Crystal record: CrNbC2 (R-3m)

The starting structure is that of NbN (Fm-3m), with N replaced by C and half of the Nb replaced by Cr in one ordered arrangement.

How was it computed?
Structure relaxed by PBE in the program VASP. Also run on that structure: r2SCAN (VASP). Relaxed separately: the machine-learned potential SevenNet-0.

Computing times, on virtual CPUs of a shared server
Method | k-points | One run
PBE (VASP) | 15×15×15 | 4.9 min on 1 CPU
r2SCAN (VASP) | 15×15×15 | 7.1 min on 2 CPUs
SevenNet-0 | n/a | under 1 s on 1 CPU
One run is the wall time to compute the 4-atom cell from scratch, at fixed geometry with those k-points, plus any analysis of its bands, orbitals and charges, which differs between methods.

The density of states is a broadened average over interpolated bands, and can be 20% or more from the value at the Fermi level itself. The formation energy's elemental references include diamond-cubic C. The Fermi velocity is from interpolated bands, which at times puts it 10 to 20% too low. Bulk CrNbC2 was computed with parallel spins. At its relaxed geometry under PBE, the lower of two antiparallel starts ends within 15 meV per magnetic atom, so the true order is left open.

Where are the atoms?
{"space_group": "R-3m (No. 166, hexagonal axes)", "abc_angstrom": [3.102, 3.102, 14.466], "angles": [90, 90, 120], "sites": [["C", "6c", 0, 0, 0.2438], ["Cr", "3b", 0, 0, 0.5], ["Nb", "3a", 0, 0, 0]]}

What does the calculation predict?
Property | Method and value
Formation energy (eV/atom) | PBE gives −0.218, SevenNet-0 gives −0.150
Spin moment per atom (μB) | PBE gives 0.43, r2SCAN gives 0.54
Volume per atom (Å³) | PBE gives 10.05, SevenNet-0 gives 10.03
Bulk modulus (GPa) | SevenNet-0 gives 248
Density of states at E_F (states/eV per atom) | PBE gives 0.52, r2SCAN gives 0.39
Mean Fermi velocity (10⁵ m/s) | PBE gives 3.7, r2SCAN gives 4.7

It has no band gap in PBE, and the states at the Fermi level are mainly Cr d.

What is known of its stability?
At 0 K, SevenNet-0 finds it unstable, with imaginary vibration in a supercell of 32 atoms (down to 127i cm⁻¹).